Relaxed structures: ScAgC2

Hydrostatic pressure was applied to ScAgC2. The atoms and the lattice relaxed at each pressure.

ScAgC2 (P4/nmm), unstable to distortion according to a learned potential, relaxed in LDA (CP2K):
{"group": "P4/nmm", "origin": 2, "cell": {"a": 3.543, "c": 7.739}, "sites": [["Ag", "2a", 0.25, 0.75, 0], ["C", "2c", 0.25, 0.25, 0.6272], ["C", "2c", 0.25, 0.25, 0.7988], ["Sc", "2c", 0.25, 0.25, 0.3557]]}

ScAgC2 (P4/nmm), at 2 GPa, relaxed in PBE (VASP):
{"group": "P4/nmm", "origin": 2, "cell": {"a": 3.598, "c": 7.895}, "sites": [["Ag", "2a", 0.25, 0.75, 0], ["C", "2c", 0.25, 0.25, 0.6279], ["C", "2c", 0.25, 0.25, 0.7972], ["Sc", "2c", 0.25, 0.25, 0.3576]]}

ScAgC2 (P4/nmm), at 2 GPa, relaxed in LDA (CP2K):
{"group": "P4/nmm", "origin": 2, "cell": {"a": 3.528, "c": 7.706}, "sites": [["Ag", "2a", 0.25, 0.75, 0], ["C", "2c", 0.25, 0.25, 0.6266], ["C", "2c", 0.25, 0.25, 0.7987], ["Sc", "2c", 0.25, 0.25, 0.3547]]}

ScAgC2 (P4/nmm), at 4 GPa, relaxed in PBE (VASP):
{"group": "P4/nmm", "origin": 2, "cell": {"a": 3.581, "c": 7.855}, "sites": [["Ag", "2a", 0.25, 0.75, 0], ["C", "2c", 0.25, 0.25, 0.6272], ["C", "2c", 0.25, 0.25, 0.7973], ["Sc", "2c", 0.25, 0.25, 0.3565]]}

ScAgC2 (P4/nmm), at 4 GPa, relaxed in LDA (CP2K):
{"group": "P4/nmm", "origin": 2, "cell": {"a": 3.514, "c": 7.675}, "sites": [["Ag", "2a", 0.25, 0.75, 0], ["C", "2c", 0.25, 0.25, 0.6259], ["C", "2c", 0.25, 0.25, 0.7986], ["Sc", "2c", 0.25, 0.25, 0.3538]]}

ScAgC2 (P4/nmm), at 6 GPa, relaxed in PBE (VASP):
{"group": "P4/nmm", "origin": 2, "cell": {"a": 3.564, "c": 7.818}, "sites": [["Ag", "2a", 0.25, 0.75, 0], ["C", "2c", 0.25, 0.25, 0.6265], ["C", "2c", 0.25, 0.25, 0.7973], ["Sc", "2c", 0.25, 0.25, 0.3555]]}

ScAgC2 (P4/nmm), at 6 GPa, relaxed in LDA (CP2K):
{"group": "P4/nmm", "origin": 2, "cell": {"a": 3.5, "c": 7.645}, "sites": [["Ag", "2a", 0.25, 0.75, 0], ["C", "2c", 0.25, 0.25, 0.6253], ["C", "2c", 0.25, 0.25, 0.7985], ["Sc", "2c", 0.25, 0.25, 0.3529]]}
